Relaxed structures: GeSi3

The amount of P in GeSi3 was varied, by putting it in place of one Ge atom (site 2 of 2) in cells of 72, 36 and 24 atoms. In each cell the atoms and the lattice relaxed.

GeSi3 (P31m), relaxed in r2SCAN:
{"group": "P31m", "cell": {"a": 6.698, "c": 6.396}, "sites": [["Ge", "1a", 0, 0, 0.4341], ["Ge", "2b", "1/3", "2/3", 0.0647], ["Si", "1a", 0, 0, 0.0565], ["Si", "2b", "1/3", "2/3", 0.4421], ["Si", "3c", 0, 0.3299, 0.9344], ["Si", "3c", 0, 0.3369, 0.5642]]}

GeSi3 (P31m), relaxed in PBEsol:
{"group": "P31m", "cell": {"a": 6.688, "c": 6.382}, "sites": [["Ge", "1a", 0, 0, 0.4339], ["Ge", "2b", "1/3", "2/3", 0.0647], ["Si", "1a", 0, 0, 0.0562], ["Si", "2b", "1/3", "2/3", 0.4424], ["Si", "3c", 0, 0.3298, 0.9344], ["Si", "3c", 0, 0.337, 0.5642]]}

GeSi3 (P31m), relaxed in HSE06:
{"group": "P31m", "cell": {"a": 6.7, "c": 6.392}, "sites": [["Ge", "1a", 0, 0, 0.4342], ["Ge", "2b", "1/3", "2/3", 0.0645], ["Si", "1a", 0, 0, 0.0562], ["Si", "2b", "1/3", "2/3", 0.4425], ["Si", "3c", 0, 0.3297, 0.9344], ["Si", "3c", 0, 0.3371, 0.5642]]}

P substituting for Ge (site 2 of 2) in GeSi3 (P31m), 5.56% P, relaxed in r2SCAN:
{"group": "R3", "cell": {"a": 11.607, "c": 38.208}, "sites": [["Ge", "3a", 0, 0, 0.1773], ["Ge", "3a", 0, 0, 0.3443], ["Ge", "3a", 0, 0, 0.5108], ["Ge", "3a", 0, 0, 0.6773], ["Ge", "3a", 0, 0, 0.8439], ["Ge", "9b", 0.0002, 0.3339, 0.5726], ["Ge", "9b", 0.0004, 0.667, 0.8441], ["Ge", "9b", 0.0004, 0.3343, 0.0725], ["Ge", "9b", 0.001, 0.6674, 0.0109], ["P", "3a", 0, 0, 0.0104], ["Si", "3a", 0, 0, 0.0724], ["Si", "3a", 0, 0, 0.2403], ["Si", "3a", 0, 0, 0.4073], ["Si", "3a", 0, 0, 0.5738], ["Si", "3a", 0, 0, 0.7404], ["Si", "3a", 0, 0, 0.9069], ["Si", "9b", 0.0001, 0.6664, 0.574], ["Si", "9b", 0.0002, 0.3347, 0.6762], ["Si", "9b", 0.0003, 0.6674, 0.4071], ["Si", "9b", 0.0004, 0.3333, 0.8427], ["Si", "9b", 0.2196, 0.4438, 0.3223], ["Si", "9b", 0.2198, 0.1118, 0.9275], ["Si", "9b", 0.2199, 0.4432, 0.4891], ["Si", "9b", 0.2199, 0.4432, 0.156], ["Si", "9b", 0.2203, 0.4441, 0.9891], ["Si", "9b", 0.2204, 0.4442, 0.822], ["Si", "9b", 0.2206, 0.1088, 0.9896], ["Si", "9b", 0.2206, 0.1122, 0.2607], ["Si", "9b", 0.2207, 0.1123, 0.7607], ["Si", "9b", 0.2209, 0.7756, 0.7598], ["Si", "9b", 0.221, 0.1122, 0.5939], ["Si", "9b", 0.221, 0.7754, 0.0942]]}

P substituting for Ge (site 2 of 2) in GeSi3 (P31m), 5.56% P, relaxed in PBEsol:
{"group": "R3", "cell": {"a": 11.593, "c": 38.103}, "sites": [["Ge", "3a", 0, 0, 0.1773], ["Ge", "3a", 0, 0, 0.3444], ["Ge", "3a", 0, 0, 0.5108], ["Ge", "3a", 0, 0, 0.6773], ["Ge", "3a", 0, 0, 0.8438], ["Ge", "9b", 0.0002, 0.334, 0.5726], ["Ge", "9b", 0.0005, 0.3344, 0.0725], ["Ge", "9b", 0.0005, 0.6671, 0.8441], ["Ge", "9b", 0.0011, 0.6673, 0.0109], ["P", "3a", 0, 0, 0.0103], ["Si", "3a", 0, 0, 0.0723], ["Si", "3a", 0, 0, 0.2404], ["Si", "3a", 0, 0, 0.4075], ["Si", "3a", 0, 0, 0.5738], ["Si", "3a", 0, 0, 0.7404], ["Si", "3a", 0, 0, 0.9069], ["Si", "9b", 0.0001, 0.6664, 0.5741], ["Si", "9b", 0.0002, 0.3348, 0.6762], ["Si", "9b", 0.0003, 0.6675, 0.4072], ["Si", "9b", 0.0005, 0.3334, 0.8426], ["Si", "9b", 0.2195, 0.4437, 0.3223], ["Si", "9b", 0.2197, 0.1118, 0.9276], ["Si", "9b", 0.2198, 0.4431, 0.4892], ["Si", "9b", 0.2198, 0.4431, 0.1561], ["Si", "9b", 0.2202, 0.1086, 0.9897], ["Si", "9b", 0.2204, 0.4442, 0.9891], ["Si", "9b", 0.2204, 0.4443, 0.822], ["Si", "9b", 0.2206, 0.1122, 0.2606], ["Si", "9b", 0.2206, 0.1123, 0.7607], ["Si", "9b", 0.2209, 0.7755, 0.7597], ["Si", "9b", 0.221, 0.7753, 0.0942], ["Si", "9b", 0.221, 0.1122, 0.5938]]}

P substituting for Ge (site 2 of 2) in GeSi3 (P31m), 5.56% P, relaxed in HSE06:
{"group": "R3", "cell": {"a": 11.603, "c": 38.217}, "sites": [["Ge", "3a", 0, 0, 0.1773], ["Ge", "3a", 0, 0, 0.3443], ["Ge", "3a", 0, 0, 0.5109], ["Ge", "3a", 0, 0, 0.6774], ["Ge", "3a", 0, 0, 0.8439], ["Ge", "9b", 0, 0.6663, 0.5108], ["Ge", "9b", 0.0003, 0.3339, 0.5726], ["Ge", "9b", 0.0005, 0.3328, 0.4058], ["Ge", "9b", 0.001, 0.6673, 0.0109], ["P", "3a", 0, 0, 0.0103], ["Si", "3a", 0, 0, 0.0721], ["Si", "3a", 0, 0, 0.2404], ["Si", "3a", 0, 0, 0.4074], ["Si", "3a", 0, 0, 0.5738], ["Si", "3a", 0, 0, 0.7404], ["Si", "3a", 0, 0, 0.907], ["Si", "9b", 0, 0.3338, 0.5093], ["Si", "9b", 0.0002, 0.3348, 0.6762], ["Si", "9b", 0.0002, 0.6664, 0.5741], ["Si", "9b", 0.0003, 0.6675, 0.4071], ["Si", "9b", 0.2193, 0.4436, 0.3223], ["Si", "9b", 0.2196, 0.1117, 0.9277], ["Si", "9b", 0.2197, 0.4431, 0.4891], ["Si", "9b", 0.2198, 0.4432, 0.156], ["Si", "9b", 0.2202, 0.444, 0.989], ["Si", "9b", 0.2202, 0.1084, 0.9897], ["Si", "9b", 0.2203, 0.4442, 0.8219], ["Si", "9b", 0.2206, 0.1122, 0.2607], ["Si", "9b", 0.2206, 0.1123, 0.7607], ["Si", "9b", 0.2208, 0.7754, 0.7597], ["Si", "9b", 0.2209, 0.1124, 0.4276], ["Si", "9b", 0.2209, 0.1123, 0.5939]]}

P substituting for Ge (site 2 of 2) in GeSi3 (P31m), 11.1% P, relaxed in r2SCAN:
{"group": "R3", "cell": {"a": 11.607, "c": 19.01}, "sites": [["Ge", "3a", 0, 0, 0.645], ["Ge", "3a", 0, 0, 0.9788], ["Ge", "9b", 0.0003, 0.6679, 0.9784], ["Ge", "9b", 0.0011, 0.3336, 0.5211], ["P", "3a", 0, 0, 0.3128], ["Si", "3a", 0, 0, 0.1887], ["Si", "3a", 0, 0, 0.5189], ["Si", "3a", 0, 0, 0.8525], ["Si", "9b", 0.0004, 0.3347, 0.6477], ["Si", "9b", 0.0009, 0.6671, 0.5185], ["Si", "9b", 0.1077, 0.8881, 0.4779], ["Si", "9b", 0.1086, 0.888, 0.812], ["Si", "9b", 0.1087, 0.8878, 0.1476], ["Si", "9b", 0.109, 0.2226, 0.6883], ["Si", "9b", 0.109, 0.2211, 0.3534], ["Si", "9b", 0.1092, 0.2218, 0.0229]]}

P substituting for Ge (site 2 of 2) in GeSi3 (P31m), 11.1% P, relaxed in PBEsol:
{"group": "R3", "cell": {"a": 11.594, "c": 18.949}, "sites": [["Ge", "3a", 0, 0, 0.3116], ["Ge", "3a", 0, 0, 0.6455], ["Ge", "9b", 0.0002, 0.6681, 0.6451], ["Ge", "9b", 0.0013, 0.3336, 0.1877], ["P", "3a", 0, 0, 0.9797], ["Si", "3a", 0, 0, 0.1853], ["Si", "3a", 0, 0, 0.519], ["Si", "3a", 0, 0, 0.8557], ["Si", "9b", 0.0005, 0.3349, 0.3145], ["Si", "9b", 0.001, 0.6672, 0.1849], ["Si", "9b", 0.1075, 0.8881, 0.1444], ["Si", "9b", 0.1085, 0.888, 0.4787], ["Si", "9b", 0.1086, 0.8878, 0.8146], ["Si", "9b", 0.1088, 0.2225, 0.355], ["Si", "9b", 0.1089, 0.2209, 0.0198], ["Si", "9b", 0.1091, 0.2217, 0.6897]]}

P substituting for Ge (site 2 of 2) in GeSi3 (P31m), 11.1% P, relaxed in HSE06:
{"group": "R3", "cell": {"a": 11.597, "c": 19.041}, "sites": [["Ge", "3a", 0, 0, 0.3116], ["Ge", "3a", 0, 0, 0.6454], ["Ge", "9b", 0.0005, 0.6682, 0.6449], ["Ge", "9b", 0.0013, 0.3338, 0.1879], ["P", "3a", 0, 0, 0.9796], ["Si", "3a", 0, 0, 0.1855], ["Si", "3a", 0, 0, 0.5191], ["Si", "3a", 0, 0, 0.8559], ["Si", "9b", 0.0004, 0.335, 0.3144], ["Si", "9b", 0.0011, 0.6673, 0.1851], ["Si", "9b", 0.1076, 0.8881, 0.1444], ["Si", "9b", 0.1083, 0.8879, 0.4784], ["Si", "9b", 0.1086, 0.8876, 0.8143], ["Si", "9b", 0.1086, 0.2205, 0.02], ["Si", "9b", 0.1089, 0.2228, 0.355], ["Si", "9b", 0.109, 0.2218, 0.6898]]}

P substituting for Ge (site 2 of 2) in GeSi3 (P31m), 16.7% P, relaxed in r2SCAN:
24
Lattice="6.6979 0 0 -3.349 5.8006 0 0 0 12.6656" pbc="T T T"
Si 0 0 0.371
P 3.349 1.934 0.397
Ge 0 3.867 0.416
Si 3.349 1.934 2.749
Ge 0 0 2.756
Si 0 3.867 2.803
Si 2.26 0.002 3.541
Si 5.567 1.956 3.541
Si 2.22 3.843 3.541
Si 2.213 0.007 5.91
Si 5.585 1.913 5.91
Si 2.248 3.88 5.91
Si 0 0 6.686
Ge 3.349 1.934 6.732
Ge 0 3.867 6.74
Ge 0 0 9.111
Si 3.349 1.934 9.131
Si 0 3.867 9.167
Si 2.265 0.015 9.918
Si 5.553 1.954 9.918
Si 2.229 3.832 9.918
Si 2.225 0.038 12.273
Si 5.553 1.908 12.273
Si 2.269 3.855 12.273

P substituting for Ge (site 2 of 2) in GeSi3 (P31m), 16.7% P, relaxed in PBEsol:
24
Lattice="6.6898 0 0 -3.3449 5.7935 0 0 0 12.6222" pbc="T T T"
Si 0 0 0.367
P 3.345 1.931 0.394
Ge 0 3.862 0.414
Ge 0 0 2.75
Si 3.345 1.931 2.737
Si 0 3.862 2.798
Si 2.259 0.002 3.526
Si 5.558 1.955 3.526
Si 2.218 3.836 3.526
Si 2.21 0.007 5.89
Si 5.579 1.91 5.89
Si 2.246 3.876 5.89
Si 0 0 6.66
Ge 3.345 1.931 6.708
Ge 0 3.862 6.718
Ge 0 0 9.081
Si 3.345 1.931 9.101
Si 0 3.862 9.141
Si 2.263 0.016 9.883
Si 5.545 1.952 9.883
Si 2.227 3.826 9.883
Si 2.224 0.043 12.234
Si 5.541 1.905 12.234
Si 2.27 3.846 12.234
